Computed properties of Rb5NaH6 (P-62m)

This crystal was modelled from CsH (P63/mmc) by replacing Cs by Na, then replacing 83.3% of the Na by Rb in an ordered pattern.

How was it computed?
We optimised the atoms and lattice with plane-wave r2SCAN in our DFT code, keeping the symmetry. We then ran the hybrid HSE06 (VASP) on the result. For comparison we relaxed it with PBEsol (our DFT code).

Computing times, on virtual CPUs of a shared AMD EPYC server
Method | k-points | One run
r2SCAN (our DFT code) | 6×6×5 | 38 s on 1 CPU
PBEsol (our DFT code) | 6×6×5 | 31 s on 1 CPU
RS-DDH (VASP) | 3×3×3 | not given
HSE06 (VASP) | 3×3×3 | not given
One run is the wall time to compute the 12-atom cell from scratch, at fixed geometry with those k-points, plus any analysis of its bands, orbitals and charges, which differs between methods. One run of RS-DDH (VASP) leaves out the run for its permittivity.

Where are the atoms?
The crystal is hexagonal (P-62m). Its primitive cell in extended XYZ format, in Å:
12
Lattice="0 6.9404 0 -6.0105 -3.4702 0 0 0 6.9994" pbc="T T T"
H -0.155 0.089 6.92
H -3.852 0.089 6.92
H -2.004 3.291 6.92
H -0.155 0.089 3.579
H -3.852 0.089 3.579
H -2.004 3.291 3.579
Rb -0.014 2.306 1.75
Rb -3.993 2.306 1.75
Rb -2.004 -1.141 1.75
Rb -4.007 -2.313 5.25
Rb 0 4.627 5.25
Na -2.004 1.157 5.25

What does the calculation predict?
Method | Band gap (eV) | Formation energy (eV/atom) | Volume per atom (Å³) | Mean static permittivity
r2SCAN | 3.07 | −0.210 | 24.33 | n/a
HSE06 | 3.62 | n/a | n/a | n/a
PBEsol | 2.48 | −0.147 | 23.44 | 15.2

In r2SCAN the gap is indirect; the valence edge is mainly H s; the conduction edge is mainly Rb s and Na s. The hybrid RS-DDH in the program VASP disagrees on the band gap, giving 5.04 eV. LDA in the program GPAW disagrees on the volume per atom, giving 21.53 Å³.

What is known of its stability?
At 0 K, r2SCAN finds no imaginary vibration at the zone centre, though PBEsol finds almost no stiffness against one strain. Its r2SCAN energy of mixing from NaH and RbH in the P63/mmc structure is +30 meV/atom.